Relaxed structures: Ge3Si3N8

In Ge3Si3N8, a fraction x of the Ge atoms was replaced by Zr. Every composition used one cell of 14 atoms with 3 of these sites, and the atoms and the lattice relaxed.

ZrGe2Si3N8 (Pm), unstable to distortion according to a learned potential, relaxed in PBE (VASP):
{"group": "Pm", "cell": {"a": 8.012, "b": 3.065, "c": 8.049, "beta": 118.58}, "sites": [["Ge", "1b", 0.1737, 0.5, 0.4066], ["Ge", "1b", 0.2477, 0.5, 0.8381], ["N", "1a", 0.0157, 0, 0.3262], ["N", "1a", 0.2988, 0, 0.9807], ["N", "1a", 0.6461, 0, 0.2976], ["N", "1a", 0.6567, 0, 0.7206], ["N", "1b", 0.3393, 0.5, 0.2974], ["N", "1b", 0.3424, 0.5, 0.67], ["N", "1b", 0.7047, 0.5, 0.0311], ["N", "1b", 0.9947, 0.5, 0.6767], ["Si", "1a", 0.4049, 0, 0.2254], ["Si", "1a", 0.7632, 0, 0.1638], ["Si", "1b", 0.5918, 0.5, 0.7802], ["Zr", "1a", 0.8203, 0, 0.5855]]}

Zr2GeSi3N8 (Pm), unstable to distortion according to a learned potential, relaxed in PBE (VASP):
{"group": "Pm", "cell": {"a": 7.987, "b": 3.11, "c": 8.071, "beta": 115.16}, "sites": [["Ge", "1b", 0.2539, 0.5, 0.8484], ["N", "1a", 0.2877, 0, 0.9839], ["N", "1a", 0.6349, 0, 0.2964], ["N", "1a", 0.6801, 0, 0.7234], ["N", "1a", 0.9781, 0, 0.3219], ["N", "1b", 0.014, 0.5, 0.6563], ["N", "1b", 0.3314, 0.5, 0.2891], ["N", "1b", 0.3694, 0.5, 0.6944], ["N", "1b", 0.7039, 0.5, 0.0285], ["Si", "1a", 0.3971, 0, 0.2235], ["Si", "1a", 0.7474, 0, 0.1546], ["Si", "1b", 0.6099, 0.5, 0.7865], ["Zr", "1a", 0.8342, 0, 0.5675], ["Zr", "1b", 0.158, 0.5, 0.4257]]}

Zr3Si3N8 (Pm), unstable to distortion according to a learned potential, relaxed in PBE (VASP):
{"group": "Pm", "cell": {"a": 7.988, "b": 3.177, "c": 8.386, "beta": 116.24}, "sites": [["N", "1a", 0.293, 0, 0.006], ["N", "1a", 0.6363, 0, 0.2975], ["N", "1a", 0.6975, 0, 0.7397], ["N", "1a", 0.9782, 0, 0.306], ["N", "1b", 0.3386, 0.5, 0.302], ["N", "1b", 0.3778, 0.5, 0.6771], ["N", "1b", 0.6814, 0.5, 0.025], ["N", "1b", 0.9999, 0.5, 0.6324], ["Si", "1a", 0.3978, 0, 0.2351], ["Si", "1a", 0.7401, 0, 0.1542], ["Si", "1b", 0.6182, 0.5, 0.7896], ["Zr", "1a", 0.8245, 0, 0.5652], ["Zr", "1b", 0.154, 0.5, 0.4191], ["Zr", "1b", 0.2626, 0.5, 0.851]]}
